Crystal record: MnZn2CoSe4 (P-42m)

This crystal was built from MnCo3Se4 (P-43m) by replacing 66.7% of the Co by Zn in an ordered pattern.

How was it computed?
r2SCAN: meta-GGA DFT (our DFT code), gave the structure
HSE06: hybrid DFT (our DFT code), relaxed for itself
MACE-MPA-0: machine-learned potential, relaxed for itself

Computing times, on virtual CPUs of a shared AMD EPYC server
Method | k-points | One run
r2SCAN (our DFT code) | 7×7×7 | 3.1 min on 1 CPU
revTPSS (VASP) | 7×7×7 | not given
HSE06 (our DFT code) | 7×7×7 | 57 s on 16 CPUs
MACE-MPA-0 | n/a | under 1 s on 1 CPU
PBEsol+DMFT (w2dynamics) | 6×6×6 | not given
One run is the wall time to compute the 8-atom cell from scratch, at fixed geometry with those k-points, plus any analysis of its bands, orbitals and charges, which differs between methods. DMFT's k-points and times are for primitive cells, which can have fewer atoms, and one run covers its bands and all the iterations of its loop.

The formation energy's elemental references include antiferromagnetic fcc Mn. Bulk MnZn2CoSe4 was computed with parallel spins. At its relaxed geometry under PBEsol, the lower of two antiparallel starts ends about 30 meV per magnetic atom higher, and no other order was tried. That test may not hold for r2SCAN, which finds much larger moments.

Where are the atoms?
Tetragonal, P-42m (No. 111), with a = 5.732 Å, c = 5.643 Å
Mn 1b (1/2, 1/2, 1/2)
Zn 2f (0, 1/2, 1/2)
Co 1d (1/2, 1/2, 0)
Se 4n (0.244, 0.244, 0.239)

What does the calculation predict?
Property | r2SCAN | HSE06 | MACE-MPA-0
Band gap (eV) | 0.45 | 1.84 | n/a
Formation energy (eV/atom) | −0.597 | −0.759 | −0.419
Spin moment per atom (μB) | 1.00 | 1.00 | n/a
Volume per atom (Å³) | 23.17 | 24.29 | 23.15

In r2SCAN the valence edge is mainly Se p; the conduction edge is mainly Co d. PBEsol in the program GPAW has no result, as it didn't converge within the allowed steps. Local-orbital PBEsol in the program CP2K has no result, as it didn't converge within the allowed steps. Dynamical mean-field theory (PBEsol+DMFT in w2dynamics; U = 7.3 eV and J = 0.88 eV on Co d; U = 6 eV and J = 0.76 eV on Mn d; a static U of 3 eV on Se p) describes the paramagnet at 600 K. Such results depend on U and J, and a gap is typically 0.6 eV off. The paramagnet is an insulator, whose gap is set by a wide band with few states. It has a gap of about 1.7 eV and unscreened d moments of up to 4.7 μB.

What is known of its stability?
At 0 K, r2SCAN finds no imaginary vibration at the zone centre. Its r2SCAN energy of mixing from MnCo3Se4 and MnZn3Se4 in the P-43m structure is +39 meV/atom.